Orthorhombic ZrCrGe2 from first principles

The starting structure is that of HfFeSi2 (Immm), with Fe replaced by Cr, Si replaced by Ge, and Hf replaced by Zr.

VASP relaxed the atoms and the lattice in PBE, with PBE PAW potentials (Cr_pv, Ge_d, Zr_sv), a 520 eV cutoff, Gaussian smearing of 0.1 eV and 5×5×5 k-points along the computed cell's own vectors. The spins are collinear and spin–orbit coupling is left out, so no moment has an orbital part. An atom's moment is the part within a sphere round it, so the atoms' moments needn't add up to the cell's. In a test, a search of spin orders like the one below ended with antiparallel spins for three in four known antiferromagnets, and with parallel ones for seven in eight ferromagnets.

Computing times, on virtual CPUs of a shared server
Method | k-points | Work | Runs | Total CPU time
PBE (VASP) | 5×5×5 | 1 cell of 24 atoms, relaxed | 4 | 13 h
A total includes any relaxation, mostly from another method's geometry, and further runs for band edges, spin states, other properties or references, whose cells and meshes can differ.

The PBE formation energy is against the pure elements, each relaxed by the same method, and has no fitted corrections. In a test on known compounds, such values lay typically 0.05 eV per atom from measured enthalpies, and over 0.18 in one case of ten. It doesn't show whether the crystal is stable against other compounds.

The crystal is orthorhombic (Immm). Its 24-atom cell in extended XYZ format, in Å:
24
Lattice="-5.2614 0 0 0 8.1969 0 2.6307 -4.0985 -8.9395" pbc="T T T"
Cr 0 2.045 0
Cr 1.315 -2.049 -4.47
Cr -1.315 2.049 -4.47
Cr 1.315 2.049 -4.47
Cr 0 6.152 0
Cr -1.315 -2.049 -4.47
Ge -2.631 2.816 -6.504
Ge 0 1.283 -2.436
Ge 0 6.914 -2.436
Ge -2.631 -2.816 -6.504
Ge 0 4.098 -5.344
Ge -2.631 0 -3.596
Ge -1.37 0 0
Ge -3.891 0 0
Ge -3.906 4.098 0
Ge 0 0 -5.3
Ge -1.356 4.098 0
Ge -2.631 4.098 -3.639
Zr 0 -2.007 -7.261
Zr -2.631 6.106 -1.679
Zr -2.631 2.091 -1.679
Zr 0 2.007 -7.261
Zr -2.631 0 -6.421
Zr 0 4.098 -2.518

Spin moments in μB, in the same order of atoms:
PBE: 0.06 0.25 0.25 0.25 0.06 0.25 0.00 0.00 0.00 0.00 −0.01 −0.01 0.00 0.00 0.00 −0.01 0.00 −0.01 −0.02 −0.02 −0.02 −0.02 −0.02 −0.02

Property | Method and value
Net spin moment of the 24-atom cell | PBE gives 0.96 μB
Formation energy | PBE gives −0.455 eV/atom
Volume | PBE gives 16.06 Å³ per atom

In PBE the state given has parallel spins, and no gap or one of under 0.1 eV. Its spins started with sizes of 3 μB on Cr. The crystal was first relaxed from a start with parallel spins, and two other patterns of signs were then tried at that geometry. The first state is the one given. The nearest other had no atom with a moment of 0.1 μB or more, with a net moment of 0.00 μB for this cell, and lay within 1 meV per atom of Cr of it, above or below. So small a difference leaves the true order open. The relaxation kept the symmetry of the atoms and their starting spins. Any distortions of under 0.02 Å were then averaged out.